Relaxed structures: Mg2CdZn3O6

One point defect at a time was put into Mg2CdZn3O6: O vacancy (site 2 of 6); Zn-on-Cd antisite. The perfect cell has 48 atoms. Its lattice was held, and the atoms relaxed.

A neutral O vacancy (site 2 of 6) in Mg2CdZn3O6 (P3m1), 48-atom cell, relaxed in PBEsol:
{"group": "P3m1", "cell": {"a": 6.102, "c": 15.031}, "sites": [["Cd", "1b", "1/3", "2/3", 0.33], ["Cd", "3d", 0.3098, 0.1549, 0.3378], ["Mg", "1c", "2/3", "1/3", 0.5082], ["Mg", "1c", "2/3", "1/3", 0.9946], ["Mg", "3d", 0.1674, 0.3348, 0.9959], ["Mg", "3d", 0.1745, 0.3489, 0.514], ["O", "1a", 0, 0, 0.9161], ["O", "1b", "1/3", "2/3", 0.0677], ["O", "1b", "1/3", "2/3", 0.5937], ["O", "1c", "2/3", "1/3", 0.2475], ["O", "1c", "2/3", "1/3", 0.7484], ["O", "3d", 0.0049, 0.5024, 0.4364], ["O", "3d", 0.1658, 0.3316, 0.7518], ["O", "3d", 0.1698, 0.3396, 0.2279], ["O", "3d", 0.3269, 0.1635, 0.5858], ["O", "3d", 0.3368, 0.1684, 0.0717], ["O", "3d", 0.5008, 0.0016, 0.9133], ["Zn", "1a", 0, 0, 0.1558], ["Zn", "1a", 0, 0, 0.6712], ["Zn", "1b", "1/3", "2/3", 0.8349], ["Zn", "3d", 0.3313, 0.1657, 0.8352], ["Zn", "3d", 0.5009, 0.0017, 0.6736], ["Zn", "3d", 0.5015, 0.0031, 0.156]]}

A neutral Zn-on-Cd antisite in Mg2CdZn3O6 (P3m1), 48-atom cell, relaxed in PBEsol:
{"group": "P3m1", "cell": {"a": 6.102, "c": 15.031}, "sites": [["Cd", "3d", 0.5, 0, 0.3336], ["Mg", "1b", "1/3", "2/3", 0.5082], ["Mg", "1b", "1/3", "2/3", 0.9964], ["Mg", "3d", 0.3323, 0.1661, 0.5085], ["Mg", "3d", 0.3335, 0.1667, 0.9956], ["O", "1a", 0, 0, 0.074], ["O", "1a", 0, 0, 0.5885], ["O", "1b", "1/3", "2/3", 0.2328], ["O", "1b", "1/3", "2/3", 0.7524], ["O", "1c", "2/3", "1/3", 0.4344], ["O", "1c", "2/3", "1/3", 0.9163], ["O", "3d", 0.0019, 0.501, 0.5873], ["O", "3d", 0.1608, 0.3217, 0.429], ["O", "3d", 0.1668, 0.3337, 0.9168], ["O", "3d", 0.3195, 0.1598, 0.24], ["O", "3d", 0.3337, 0.1668, 0.7521], ["O", "3d", 0.5014, 0.0028, 0.075], ["Zn", "1a", 0, 0, 0.3354], ["Zn", "1a", 0, 0, 0.8339], ["Zn", "1c", "2/3", "1/3", 0.1574], ["Zn", "1c", "2/3", "1/3", 0.6701], ["Zn", "3d", 0.0001, 0.5, 0.834], ["Zn", "3d", 0.1654, 0.3309, 0.1578], ["Zn", "3d", 0.1668, 0.3335, 0.6704]]}
